Relaxed structures: Sc4SbS2

In Sc4SbS2, one S atom in 8 was replaced by B, Cl or Se. All runs used one cell of 28 atoms, in which the atoms and the lattice relaxed.

Sc4SbS2 (P21/m), relaxed in r2SCAN:
{"group": "P2_1/m", "cell": {"a": 3.815, "b": 12.36, "c": 6.354, "beta": 107.47}, "sites": [["S", "4f", 0.367, 0.5582, 0.734], ["Sb", "2e", 0.1079, 0.75, 0.2155], ["Sc", "2a", 0, 0, 0], ["Sc", "2e", 0.4297, 0.75, 0.8592], ["Sc", "4f", 0.2628, 0.1164, 0.5258]]}

Sc4SbS2 (P21/m), relaxed in PBEsol:
{"group": "P2_1/m", "cell": {"a": 3.778, "b": 12.257, "c": 6.254, "beta": 107.58}, "sites": [["S", "4f", 0.3671, 0.5586, 0.7342], ["Sb", "2e", 0.109, 0.75, 0.2179], ["Sc", "2a", 0, 0, 0], ["Sc", "2e", 0.4299, 0.75, 0.8597], ["Sc", "4f", 0.2627, 0.1154, 0.5256]]}

B substituting for S in Sc4SbS2 (P21/m), 1 in 8, relaxed in r2SCAN:
28
Lattice="-1.8998 6.055 0.0017 7.6015 0.0007 -0.0015 -3.7984 -0.0031 -12.3518" pbc="T T T"
Sc -5.54 5.935 -12.315
Sc -2.063 5.928 -12.306
B -3.799 4.414 -11.64
S 0.005 4.429 -11.631
Sc -2.027 2.946 -10.923
Sc 2.042 2.953 -10.921
Sc -3.777 5.173 -9.395
Sb 0.002 1.345 -9.286
Sc -0.022 5.194 -9.264
Sb 3.802 1.274 -9.216
Sc -1.899 2.859 -7.615
Sc 1.899 2.857 -7.615
S 0.001 4.441 -6.889
S 3.802 4.451 -6.933
Sc -0.003 0.017 -6.222
Sc 3.806 0.015 -6.213
S -1.898 1.613 -5.455
S 1.901 1.614 -5.458
Sc 0 3.195 -4.72
Sc 3.805 3.194 -4.746
Sc 1.904 0.861 -3.086
Sc 5.701 0.863 -3.08
Sb -1.901 4.761 -3.086
Sb 1.905 4.755 -3.092
Sc 3.815 3.184 -1.441
Sc -0.011 3.284 -1.336
S 5.693 1.543 -0.672
S 1.904 1.635 -0.716

B substituting for S in Sc4SbS2 (P21/m), 1 in 8, relaxed in PBEsol:
28
Lattice="-1.8812 5.9563 0.0023 7.5264 0.0005 -0.0015 -3.7607 -0.0042 -12.242" pbc="T T T"
Sc -5.505 5.859 -12.206
Sc -2.02 5.855 -12.199
B -3.762 4.344 -11.534
S 0.005 4.359 -11.519
Sc -2.001 2.892 -10.836
Sc 2.014 2.896 -10.834
Sc -3.737 5.096 -9.313
Sb 0.001 1.339 -9.218
Sc -0.025 5.122 -9.182
Sb 3.766 1.266 -9.139
Sc -1.877 2.81 -7.532
Sc 1.877 2.808 -7.532
S 3.764 4.377 -6.886
S 0.001 4.37 -6.837
Sc -0.004 0.004 -6.14
Sc 3.769 0.005 -6.145
S -1.881 1.583 -5.398
S 1.883 1.583 -5.402
Sc 0 3.138 -4.696
Sc 3.767 3.144 -4.721
Sc 1.888 0.842 -3.058
Sc 5.641 0.839 -3.051
Sb -1.882 4.668 -3.062
Sb 1.886 4.658 -3.062
Sc 3.779 3.13 -1.409
Sc -0.012 3.221 -1.323
S 5.64 1.517 -0.671
S 1.882 1.606 -0.714

Cl substituting for S in Sc4SbS2 (P21/m), 1 in 8, relaxed in r2SCAN:
28
Lattice="-1.9113 6.0532 -0.0071 7.6436 -0.0005 -0.0014 -3.8196 0.0156 -12.373" pbc="T T T"
Sc 0.097 0.128 -12.299
Sc 3.728 0.139 -12.272
Cl -3.815 4.472 -11.679
S -0.002 4.468 -11.671
Sc -1.829 2.832 -10.934
Sc 1.834 2.835 -10.931
Sb 3.827 1.353 -9.354
Sb -0.003 1.274 -9.28
Sc -3.85 5.196 -9.266
Sc 0.029 5.218 -9.299
Sc -1.91 2.882 -7.647
Sc 1.911 2.88 -7.642
S 0.003 4.449 -6.926
S 3.82 4.442 -6.915
Sc -1.913 6.014 -6.127
Sc 1.914 6.004 -6.091
S -1.91 1.613 -5.487
S 1.911 1.606 -5.481
Sc 0.003 3.185 -4.766
Sc 3.82 3.184 -4.763
Sc 1.903 0.849 -3.103
Sc 5.742 0.864 -3.112
Sb -1.914 4.74 -3.125
Sb 1.915 4.753 -3.125
Sc 0.019 3.159 -1.49
Sc 3.806 3.192 -1.451
S 5.736 1.668 -0.761
S 1.908 1.572 -0.72

Cl substituting for S in Sc4SbS2 (P21/m), 1 in 8, relaxed in PBEsol:
28
Lattice="-1.8941 5.9477 -0.0061 7.5749 -0.0005 -0.001 -3.7859 0.0131 -12.255" pbc="T T T"
Sc 3.708 0.068 -12.236
Cl -3.782 4.387 -11.537
S -0.002 4.38 -11.54
Sc -1.833 2.792 -10.839
Sc 1.837 2.798 -10.838
Sb -0.001 1.276 -9.181
Sb 3.789 1.327 -9.236
Sc -3.808 5.11 -9.171
Sc 0.021 5.121 -9.198
Sc -1.895 2.834 -7.552
Sc 1.896 2.831 -7.548
S 0.001 4.373 -6.853
S 3.787 4.37 -6.843
Sc -1.895 5.949 -6.134
Sc 1.895 5.943 -6.111
S -1.892 1.59 -5.418
S 1.893 1.584 -5.411
Sc 0.002 3.132 -4.718
Sc 3.786 3.13 -4.719
Sc 1.884 0.835 -3.062
Sc 5.693 0.849 -3.071
Sb -1.897 4.646 -3.064
Sb 1.898 4.662 -3.071
Sc 0.018 3.115 -1.434
Sc 3.771 3.134 -1.416
S 1.892 1.542 -0.708
S 5.683 1.624 -0.745
Sc 3.868 0.043 -0.015

Se substituting for S in Sc4SbS2 (P21/m), 1 in 8, relaxed in r2SCAN:
28
Lattice="-1.9123 6.067 0.0065 7.6496 0.0002 -0.0008 -3.8235 -0.0132 -12.4702" pbc="T T T"
S -0.002 4.44 -11.721
Se -3.819 4.463 -11.712
Sc -1.856 2.802 -10.989
Sc 1.859 2.811 -10.989
Sb 3.819 1.325 -9.277
Sc 0.009 5.198 -9.325
Sb 0.007 1.298 -9.249
Sc -3.834 5.225 -9.249
Sc -1.914 2.88 -7.649
Sc 1.915 2.888 -7.647
S -0.001 4.465 -6.936
S 3.827 4.456 -6.9
Sc 0.001 0.051 -6.305
Sc 3.825 0.051 -6.309
S -1.912 1.616 -5.486
S 1.913 1.614 -5.487
Sc 0.002 3.19 -4.779
Sc 3.823 3.181 -4.76
Sc 1.909 0.847 -3.111
Sc 5.742 0.858 -3.108
Sb -1.915 4.74 -3.098
Sb 1.916 4.751 -3.104
Sc 0.011 3.158 -1.492
Sc 3.816 3.197 -1.439
S 1.915 1.594 -0.72
S 5.737 1.644 -0.729
Sc 1.979 6.014 -0.238
Sc 5.671 6.013 -0.227

Se substituting for S in Sc4SbS2 (P21/m), 1 in 8, relaxed in PBEsol:
28
Lattice="-1.8955 5.9816 -0.0096 7.5816 -0.0001 -0.0009 -3.7893 0.0202 -12.3133" pbc="T T T"
Se -3.785 4.429 -11.585
S -0.002 4.407 -11.591
Sc -1.836 2.798 -10.881
Sc 1.839 2.807 -10.882
Sb 0.007 1.3 -9.177
Sb 3.785 1.335 -9.216
Sc -3.804 5.18 -9.153
Sc 0.013 5.154 -9.23
Sc -1.898 2.857 -7.566
Sc 1.899 2.863 -7.562
S -0.001 4.41 -6.878
S 3.792 4.401 -6.839
Sc 0.003 0.027 -6.168
Sc 3.789 0.025 -6.165
S -1.894 1.606 -5.434
S 1.895 1.604 -5.432
Sc 3.79 3.144 -4.727
Sc 0.001 3.156 -4.746
Sc 1.893 0.836 -3.09
Sc 5.69 0.848 -3.092
Sb -1.899 4.681 -3.078
Sb 1.901 4.691 -3.087
Sc 0.013 3.112 -1.486
Sc 3.78 3.153 -1.431
S 5.685 1.631 -0.751
S 1.899 1.575 -0.733
Sc 3.861 0.004 -0.116
Sc 7.51 0.006 -0.105
